Ca3ZnAl3Ge2 (P-62m)

The starting structure is a calculated one from the Alexandria database (agm002195623).

Method
The DFT code relaxed the cell in r2SCAN, with the DFT code's soft PAW datasets, plane waves to 500 eV, Gaussian smearing of 0.1 eV. A copy was also relaxed with PBEsol and the machine-learned potential PET-OMat-S.

Computing times, on virtual CPUs of a shared AMD EPYC server
Method | k-points | One run
r2SCAN | 6×6×8 | 56 s on 1 CPU
PBEsol | 6×6×8 | 39 s on 1 CPU
r2SCAN+SOC | 6×6×8 | 2.2 min on 1 CPU
HSE06 | 6×6×8 | 55 s on 8 CPUs
HISS+SOC | 6×6×8 | 3.3 min on 16 CPUs
PET-OMat-S | n/a | under 1 s on 1 CPU
One run is the wall time to compute the 9-atom cell from scratch, at fixed geometry with those k-points, plus any analysis of its bands, orbitals and charges, which differs between methods.

The resistivity is only the part that phonons cause in a perfect, ordered crystal, by the Boltzmann equation with harmonic phonons and no thermal expansion. In tests, half of 74 compounds measured 1.1 to 2 times r2SCAN's value, or 1.2 to 2.1 times PBEsol's, in part from their defects. A quarter measured more, carbides often several times as much, and a few about a third less than was computed. The mean over directions is the inverse of the mean conductivity, and is near a polycrystal's value. The density of states is a broadened average over interpolated bands, and can be 20% or more from the value at the Fermi level itself.

Properties
Property | r2SCAN | PBEsol | PET-OMat-S
Formation energy (eV/atom) | −0.514 | −0.492 | −0.470
Volume per atom (Å³) | 20.79 | 20.34 | 21.14
Resistivity from phonons at 300 K (mean over directions), in μΩ cm | 57.3 | 42.9 | n/a
Bulk modulus (GPa) | n/a | 61 | 54
Density of states at E_F (states/eV per atom) | 0.31 | 0.35 | n/a

It has no band gap in r2SCAN. It has none in HSE06 or HISS+SOC either.

Stability
At 0 K, r2SCAN finds no imaginary vibration in a supercell of 108 atoms.

Structure
The crystal is hexagonal, P-62m (No. 189), with a = 7.024 Å, c = 4.380 Å. Its sites are Al 3g (0, 0.7617, 1/2); Ca 3f (0, 0.4190, 0); Zn 1a (0, 0, 0); Ge 2d (1/3, 2/3, 1/2).